Relaxed structures: Nb2MoReS8

In Nb2MoReS8, one S atom in 16 (site 3 of 4) was replaced by Cl, Se or Bi. All runs used one cell of 24 atoms, in which the atoms and the lattice relaxed.

Nb2MoReS8 (Imm2), relaxed in r2SCAN+D3(BJ):
{"group": "Imm2", "cell": {"a": 3.277, "b": 24.025, "c": 5.617}, "sites": [["Mo", "2a", 0, 0, 0.6698], ["Nb", "4d", 0, 0.2501, 0.3344], ["Re", "2b", 0, 0.5, 0.6624], ["S", "4d", 0, 0.0615, 0.3274], ["S", "4d", 0, 0.1844, 0.6683], ["S", "4d", 0, 0.3155, 0.6688], ["S", "4d", 0, 0.4367, 0.3351]]}

Nb2MoReS8 (Imm2), relaxed in rVV10:
{"group": "Imm2", "cell": {"a": 3.319, "b": 24.21, "c": 5.697}, "sites": [["Mo", "2a", 0, 0, 0.6699], ["Nb", "4d", 0, 0.2501, 0.3344], ["Re", "2b", 0, 0.5, 0.6621], ["S", "4d", 0, 0.0622, 0.3279], ["S", "4d", 0, 0.184, 0.6682], ["S", "4d", 0, 0.3159, 0.6688], ["S", "4d", 0, 0.4362, 0.3348]]}

Nb2MoReS8 (Imm2), relaxed in HSE06+D3(BJ):
{"group": "Imm2", "cell": {"a": 3.205, "b": 23.182, "c": 5.515}, "sites": [["Mo", "2b", 0, 0.5, 0.3302], ["Nb", "4d", 0, 0.2499, 0.666], ["Re", "2a", 0, 0, 0.3372], ["S", "4d", 0, 0.0657, 0.6649], ["S", "4d", 0, 0.182, 0.3319], ["S", "4d", 0, 0.3181, 0.3326], ["S", "4d", 0, 0.4358, 0.6708]]}

Cl substituting for S (site 3 of 4) in Nb2MoReS8 (Imm2), 1 in 16, relaxed in r2SCAN+D3(BJ):
24
Lattice="3.2738 0.0024 5.6132 3.2739 -0.0021 -5.6132 1.6376 12.0726 -2.8018" pbc="T T T"
S 4.914 10.611 -6.574
S 4.914 4.421 -4.664
S 4.902 7.605 -4.661
S 3.275 1.487 -3.774
Nb 3.274 6.007 -3.737
S 3.274 10.562 -3.728
S 6.549 10.567 -3.729
S 3.274 4.423 -1.858
S 6.548 4.509 -1.859
S 3.274 7.602 -1.868
Cl 6.548 7.643 -1.858
Mo 3.272 0.012 -1.846
S 4.91 10.615 -0.964
S 1.635 1.536 -0.928
S 4.913 1.534 -0.927
Nb 1.698 6.009 -0.89
Nb 4.849 6.009 -0.891
Re 1.635 0.013 0.904
Re 4.913 0.014 0.908
S 4.907 4.424 0.949
S 4.919 7.607 0.952
S 3.274 1.489 1.837
Nb 3.274 6.013 1.809
Mo 3.277 0.014 3.766

Cl substituting for S (site 3 of 4) in Nb2MoReS8 (Imm2), 1 in 16, relaxed in rVV10:
24
Lattice="3.317 0.0029 5.6934 3.317 -0.0027 -5.6934 1.6589 12.1628 -2.8406" pbc="T T T"
S 4.979 10.675 -6.666
S 4.979 4.447 -4.729
S 4.967 7.673 -4.727
S 3.318 1.508 -3.828
Nb 3.317 6.054 -3.788
S 3.318 10.624 -3.783
S 6.635 10.629 -3.785
Mo 3.314 0.009 -1.871
S 3.317 4.447 -1.882
S 6.634 4.537 -1.883
S 3.317 7.67 -1.893
Cl 6.634 7.717 -1.883
S 4.974 10.676 -0.973
S 1.657 1.56 -0.944
S 4.977 1.557 -0.944
Nb 1.72 6.056 -0.903
Nb 4.914 6.056 -0.903
Re 1.66 0.011 0.912
Re 4.974 0.011 0.917
S 4.972 4.449 0.964
S 4.983 7.676 0.966
Nb 3.317 6.061 1.839
S 3.317 1.514 1.867
Mo 3.32 0.011 3.821

Se substituting for S (site 3 of 4) in Nb2MoReS8 (Imm2), 1 in 16, relaxed in r2SCAN+D3(BJ):
24
Lattice="3.2885 -0.0032 5.6335 3.2885 0.0031 -5.6335 1.6442 12.0823 -2.8235" pbc="T T T"
S 4.935 10.625 -6.618
S 4.92 4.433 -4.675
S 4.924 7.596 -4.678
S 3.287 1.488 -3.794
S 3.289 10.58 -3.758
S 6.577 10.58 -3.761
Nb 3.289 6.014 -3.743
Mo 3.289 0.015 -1.865
S 3.289 4.421 -1.881
S 6.577 4.506 -1.865
S 3.289 7.601 -1.873
Se 6.577 7.709 -1.862
S 4.93 10.621 -0.985
S 1.643 1.529 -0.934
S 4.934 1.529 -0.933
Nb 1.707 6.011 -0.905
Nb 4.871 6.011 -0.905
Re 1.644 0.014 0.911
Re 4.933 0.01 0.91
S 4.946 4.43 0.958
S 4.942 7.593 0.955
S 3.289 1.486 1.84
Nb 3.289 6.012 1.823
Mo 3.288 0.011 3.768

Se substituting for S (site 3 of 4) in Nb2MoReS8 (Imm2), 1 in 16, relaxed in rVV10:
24
Lattice="3.331 -0.0036 5.7131 3.3311 0.0036 -5.7131 1.6657 12.1782 -2.8643" pbc="T T T"
S 4.999 10.695 -6.71
S 4.986 4.458 -4.742
S 4.99 7.662 -4.746
S 3.33 1.517 -3.845
Nb 3.331 6.061 -3.797
S 3.331 10.65 -3.814
S 6.662 10.652 -3.818
Mo 3.331 0.016 -1.891
S 3.331 4.448 -1.906
S 6.662 4.525 -1.892
S 3.331 7.665 -1.897
Se 6.662 7.795 -1.887
S 4.994 10.693 -0.999
S 1.664 1.557 -0.949
S 4.998 1.556 -0.949
Nb 1.717 6.055 -0.921
Nb 4.945 6.056 -0.921
Re 1.664 0.015 0.921
Re 4.999 0.012 0.92
S 5.007 4.455 0.971
S 5.003 7.66 0.967
S 3.332 1.513 1.867
Nb 3.331 6.057 1.861
Mo 3.331 0.012 3.821

Se substituting for S (site 3 of 4) in Nb2MoReS8 (Imm2), 1 in 16, relaxed in HSE06+D3(BJ):
24
Lattice="3.2231 -0.0027 5.5294 3.2233 0.0026 -5.5296 1.6115 11.6588 -2.7706" pbc="T T T"
S 4.838 10.192 -6.484
S 4.82 4.228 -4.595
S 4.825 7.384 -4.598
S 3.222 1.493 -3.715
Nb 3.223 5.807 -3.668
S 3.223 10.151 -3.687
S 6.446 10.152 -3.691
S 3.223 4.203 -1.85
Mo 3.223 0.013 -1.827
S 6.446 4.289 -1.833
S 3.223 7.402 -1.842
Se 6.447 7.491 -1.829
S 4.832 10.189 -0.956
S 1.609 1.531 -0.916
S 4.837 1.531 -0.915
Nb 1.682 5.801 -0.899
Nb 4.765 5.801 -0.899
Re 1.611 0.013 0.897
Re 4.835 0.008 0.896
S 4.849 4.226 0.935
S 4.845 7.381 0.931
S 3.224 1.492 1.815
Nb 3.223 5.802 1.793
Mo 3.223 0.01 3.701

Bi substituting for S (site 3 of 4) in Nb2MoReS8 (Imm2), 1 in 16, relaxed in r2SCAN+D3(BJ):
24
Lattice="3.2633 0.0071 5.5647 3.2633 -0.007 -5.5647 1.6319 12.613 -2.7659" pbc="T T T"
S 4.902 11.254 -6.504
S 4.918 4.552 -4.627
S 4.879 7.758 -4.617
S 3.258 1.587 -3.745
Nb 3.263 6.15 -3.712
S 3.264 11.191 -3.682
S 6.526 11.191 -3.692
S 3.264 7.726 -1.855
Mo 3.267 0.113 -1.817
S 3.264 4.548 -1.829
S 6.526 4.507 -1.847
Bi 6.527 8.45 -1.77
S 1.632 1.645 -0.923
S 4.895 1.648 -0.922
Nb 1.605 6.082 -0.939
Nb 4.921 6.083 -0.938
S 4.888 11.257 -0.934
Re 1.637 0.122 0.894
Re 4.89 0.109 0.884
S 4.872 4.559 0.937
S 4.911 7.766 0.948
S 3.268 1.599 1.825
Nb 3.264 6.107 1.894
Mo 3.259 0.12 3.747

Bi substituting for S (site 3 of 4) in Nb2MoReS8 (Imm2), 1 in 16, relaxed in rVV10:
24
Lattice="3.3048 -0.0013 5.6519 3.3047 0.0013 -5.6518 1.6525 12.7373 -2.8283" pbc="T T T"
S 4.963 11.357 -6.628
S 4.976 4.594 -4.704
S 4.94 7.837 -4.691
S 3.299 1.619 -3.803
Nb 3.305 6.215 -3.769
S 3.305 11.29 -3.767
S 6.609 11.289 -3.778
S 6.609 4.548 -1.877
S 3.305 4.588 -1.862
S 3.305 7.812 -1.886
Mo 3.31 0.117 -1.848
Bi 6.61 8.558 -1.837
Nb 1.628 6.144 -0.952
Nb 4.981 6.144 -0.952
S 4.951 11.353 -0.973
S 1.652 1.673 -0.941
S 4.957 1.679 -0.941
Re 1.656 0.121 0.901
Re 4.953 0.109 0.888
S 4.938 4.594 0.947
S 4.975 7.836 0.961
S 3.31 1.623 1.853
Nb 3.305 6.158 1.921
Mo 3.299 0.115 3.804

Bi substituting for S (site 3 of 4) in Nb2MoReS8 (Imm2), 1 in 16, relaxed in HSE06+D3(BJ) (doubtful: this method may have relaxed the cell to another structure than the given one):
24
Lattice="3.1718 0.0599 5.4018 3.2054 -0.0832 -5.4215 1.5578 12.3105 -2.5482" pbc="T T T"
S 4.745 10.938 -6.201
S 4.822 4.319 -4.501
S 4.785 7.582 -4.51
S 3.176 1.531 -3.691
Nb 3.207 5.938 -3.639
S 3.146 10.888 -3.398
S 6.33 10.9 -3.374
Mo 3.183 0.093 -1.772
S 3.185 4.338 -1.795
S 6.377 4.311 -1.819
S 3.207 7.555 -1.835
Bi 6.374 8.289 -1.383
S 1.6 1.638 -0.893
S 4.786 1.603 -0.858
Nb 1.583 5.906 -0.925
Nb 4.802 5.882 -0.926
S 4.661 10.839 -0.652
Re 1.698 0.144 0.948
S 4.743 4.387 0.92
S 4.804 7.642 0.906
Re 4.586 0.117 1.007
Nb 3.185 5.985 1.792
S 3.144 1.758 1.852
Mo 3.178 0.161 3.604
